Computed properties of Rb2SnSb2 (Ibam)

The starting structure is a calculated one from the Alexandria database (agm002180135).

The geometry is from HSE06 (our DFT code, 420 eV cutoff) under symmetry constraints. Values from r2SCAN (our DFT code) and the machine-learned potential SevenNet-0+D3(BJ) follow a separate relaxation.

Computing times, on virtual CPUs of a shared AMD EPYC server
Method | k-points | One run
HSE06 (our DFT code) | 3×3×3 | 52 s on 2 CPUs
r2SCAN (our DFT code) | 5×5×5 | 90 s on 1 CPU
rSCAN (VASP) | 5×5×5 | not given
DD-RSH-CAM (VASP) | 3×3×3 | not given
SevenNet-0+D3(BJ) | n/a | under 1 s on 1 CPU
One run is the wall time to compute the 10-atom cell from scratch, at fixed geometry with those k-points, plus any analysis of its bands, orbitals and charges, which differs between methods. One run of DD-RSH-CAM (VASP) leaves out the run for its permittivity. Semilocal runs correct the energies, forces and stresses of HSE06 (our DFT code) for a coarse k-mesh, and a single run's time leaves them out.

Spin-orbit coupling is left out of the properties listed below, though the crystal holds Sb.

The crystal is orthorhombic (Ibam). Its primitive cell in JSON:
{"lattice_angstrom": [[-3.9154, 7.4756, 3.761], [3.9154, -7.4756, 3.761], [3.9154, 7.4756, -3.761]], "species": ["Rb", "Rb", "Rb", "Rb", "Sn", "Sn", "Sb", "Sb", "Sb", "Sb"], "fractional": [[0.8596, 0.6691, 0.5287], [0.1404, 0.3309, 0.4713], [0.6404, 0.1691, 0.8094], [0.3596, 0.8309, 0.1906], [0.75, 0.75, 0.0], [0.25, 0.25, 0.0], [0.6067, 0.6795, 0.2862], [0.3933, 0.3205, 0.7138], [0.8933, 0.1795, 0.0728], [0.1067, 0.8205, 0.9272]]}

Band gap (eV): HSE06 gives 1.23, r2SCAN gives 0.82
Formation energy (eV/atom): HSE06 gives −0.417, r2SCAN gives −0.483, SevenNet-0+D3(BJ) gives −0.358
Volume per atom (Å³): HSE06 gives 44.03, r2SCAN gives 43.87, SevenNet-0+D3(BJ) gives 41.80
Bulk modulus (GPa): HSE06 gives 15, r2SCAN gives 15, SevenNet-0+D3(BJ) gives 14

In HSE06 the gap is indirect. Local-orbital LDA in the program CP2K disagrees on the band gap, giving 0.47 eV.

At 0 K, PBEsol in our DFT code finds no imaginary vibration at the zone centre.